Relaxed structures: TaNb3C2N2

Biaxial strain was applied to TaNb3C2N2 in the (0001) plane. Positive strain is tensile. Indices refer to the conventional cell of the ordered crystal (R-3m). The atoms and the rest of the lattice relaxed, so that the only stress is the imposed one.

TaNb3C2N2 (R-3m), -1.6% biaxial strain in the (0001) plane, relaxed in PBE (VASP):
{"group": "R-3m", "cell": {"a": 3.099, "c": 31.265}, "sites": [["C", "6c", 0, 0, 0.3751], ["N", "6c", 0, 0, 0.1257], ["Nb", "3b", 0, 0, 0.5], ["Nb", "6c", 0, 0, 0.2503], ["Ta", "3a", 0, 0, 0]]}

TaNb3C2N2 (R-3m), -0.8% biaxial strain in the (0001) plane, relaxed in PBE (VASP):
{"group": "R-3m", "cell": {"a": 3.124, "c": 31.031}, "sites": [["C", "6c", 0, 0, 0.3752], ["N", "6c", 0, 0, 0.1259], ["Nb", "3b", 0, 0, 0.5], ["Nb", "6c", 0, 0, 0.2501], ["Ta", "3a", 0, 0, 0]]}

TaNb3C2N2 (R-3m), +0.8% biaxial strain in the (0001) plane, relaxed in PBE (VASP):
{"group": "R-3m", "cell": {"a": 3.174, "c": 30.592}, "sites": [["C", "6c", 0, 0, 0.3753], ["N", "6c", 0, 0, 0.1261], ["Nb", "3b", 0, 0, 0.5], ["Nb", "6c", 0, 0, 0.2499], ["Ta", "3a", 0, 0, 0]]}

TaNb3C2N2 (R-3m), +1.6% biaxial strain in the (0001) plane, relaxed in PBE (VASP):
{"group": "R-3m", "cell": {"a": 3.199, "c": 30.386}, "sites": [["C", "6c", 0, 0, 0.3754], ["N", "6c", 0, 0, 0.1262], ["Nb", "3b", 0, 0, 0.5], ["Nb", "6c", 0, 0, 0.2498], ["Ta", "3a", 0, 0, 0]]}

TaNb3C2N2 (R-3m), +1.6% biaxial strain in the (0001) plane, other dimensions held, relaxed in PBE (VASP):
{"group": "R-3m", "cell": {"a": 3.199, "c": 30.81}, "sites": [["C", "6c", 0, 0, 0.3753], ["N", "6c", 0, 0, 0.1262], ["Nb", "3b", 0, 0, 0.5], ["Nb", "6c", 0, 0, 0.25], ["Ta", "3a", 0, 0, 0]]}
